Relaxed structures: Ge3Si3N8

One point defect at a time was put into Ge3Si3N8: N vacancy (site 2 of 4); N vacancy (site 3 of 4); N interstitial. The perfect cell has 28 atoms. Its lattice was held, and the atoms relaxed.

A neutral N vacancy (site 2 of 4) in Ge3Si3N8 (Imm2), 28-atom cell, relaxed in PBE (VASP):
27
Lattice="-5.6791 0 0 0 -5.7034 0 0 0 8.0516" pbc="T T T"
N -5.652 -4.162 0.971
N -2.861 -4.114 0.961
Si -1.399 -2.852 0.97
N -2.861 -1.59 0.961
N -5.652 -1.542 0.971
Si -4.213 -2.852 1.153
Ge -2.863 0 2.026
N -1.401 -2.852 2.905
Ge -0.028 -4.28 3.045
N -4.289 -2.852 2.963
Ge -0.028 -1.423 3.045
N -4.355 0 3.126
N -1.368 0 3.126
Si -2.834 -2.852 4.02
N -2.86 -4.371 5.025
N -0.027 -4.439 4.981
N -2.86 -1.333 5.025
N -0.027 -1.264 4.981
Si -4.303 0 5.017
Si -1.415 0 5.037
Ge -5.499 -2.852 6.136
N -4.247 0 6.941
Ge -2.822 -4.251 7.029
Ge -2.822 -1.452 7.029
N -1.477 0 6.969
N -1.482 -2.852 7.151
Si -0.001 0 8.008

A neutral N vacancy (site 3 of 4) in Ge3Si3N8 (Imm2), 28-atom cell, relaxed in PBE (VASP):
27
Lattice="-5.6791 0 0 0 -5.7034 0 0 0 8.0516" pbc="T T T"
N 0 -4.192 1.036
N -2.84 -4.125 0.983
Si -4.262 -2.851 1.002
Si -1.417 -2.851 1.002
N -2.84 -1.556 0.987
N 0 -1.502 1.021
Ge -2.84 -5.688 2.026
N -4.289 -2.842 2.948
N -1.39 -2.842 2.948
Ge 0 -1.41 3.02
Ge 0 -4.286 3.052
N -4.318 -5.697 3.164
N -1.362 -5.697 3.164
Si -2.84 -2.879 3.99
N -2.84 -4.383 5.026
N -2.84 -1.37 5.035
N 0 -1.17 4.999
Si -4.208 -0.097 5.008
Si -1.472 -0.097 5.008
Ge 0 -2.967 5.965
N -4.24 -5.663 6.918
N -1.439 -5.663 6.918
Ge -2.84 -4.236 7.044
Ge -2.84 -1.428 7.082
N -4.185 -2.823 7.2
N -1.494 -2.823 7.2
Si 0 -5.694 8.008

A neutral N interstitial in Ge3Si3N8 (Imm2), 28-atom cell, spin-polarized, relaxed in PBE (VASP):
29
Lattice="-5.6791 0 0 0 -5.7034 0 0 0 8.0516" pbc="T T T"
N -0.496 -4.995 0.772
N -2.896 -4.088 0.99
Si -4.252 -2.818 1.047
N -0.006 -1.614 0.965
N -2.87 -1.523 0.962
Si -1.511 -2.753 1.104
N -0.04 -3.904 1.274
Ge -2.817 -5.653 2.014
N -4.305 -2.784 2.97
N -1.464 -2.768 3.002
Ge -0.007 -1.35 2.999
N -4.362 -5.646 3.129
N -1.354 -5.658 3.171
Ge -0.037 -4.154 3.188
Si -2.888 -2.839 4.028
N -2.875 -4.382 5.034
N -2.893 -1.37 5
N -0.022 -1.31 4.984
Si -1.477 -0.055 4.993
Si -4.265 -0.031 4.999
N -0.029 -4.456 5.055
Ge -0.027 -2.897 6.071
N -1.525 -0.15 6.805
N -4.216 -0.104 6.868
Ge -2.874 -1.521 6.972
Ge -2.84 -4.344 7.066
N -4.213 -2.926 7.189
N -1.514 -2.921 7.208
Si -0.025 -0.383 7.726
